Cubic Zr3SiC4 from first principles

This crystal was derived from SiC (F-43m) by replacing 75% of the Si by Sn in an ordered pattern, then replacing Sn by Zr.

Quantum ESPRESSO relaxed the cell in PBEsol, with GBRV 1.5 ultrasoft PBEsol pseudopotentials, cutoffs of 60 Ry for the orbitals and 480 Ry for the density, and Gaussian smearing of 0.1 eV. A copy was also relaxed with the machine-learned potential SevenNet-l3i5.

Computing times, on virtual CPUs of a shared server
Method | k-points | One run
PBEsol (Quantum ESPRESSO) | 8×8×8 | 96 s on 6 CPUs
SevenNet-l3i5 | n/a | 1 s on 1 CPU
One run is the wall time to compute the 8-atom cell from scratch, at fixed geometry with those k-points, plus any analysis of its bands, orbitals and charges, which differs between methods.

The formation energy's elemental references include diamond-cubic C.

The crystal is cubic (P-43m). Its primitive cell in POSCAR format:
Zr3SiC4
1.0
4.8826 0 0
0 4.8826 0
0 0 4.8826
C Zr Si
4 3 1
Direct
0.9804 0.0196 0.0196
0.5196 0.4804 0.0196
0.5196 0.0196 0.4804
0.9804 0.4804 0.4804
0.75 0.75 0.75
0.25 0.25 0.75
0.25 0.75 0.25
0.75 0.25 0.25

Zr has 4 C at 2.18 Å; Si has 4 C at 1.95 Å.

At 0 K, SevenNet-l3i5 finds no imaginary vibration in a supercell of 64 atoms.

Formation energy (eV/atom): PBEsol gives −0.012, SevenNet-l3i5 gives −0.075
Volume per atom (Å³): PBEsol gives 14.55, SevenNet-l3i5 gives 15.31
Bulk modulus (GPa): SevenNet-l3i5 gives 139

It has no band gap in PBEsol.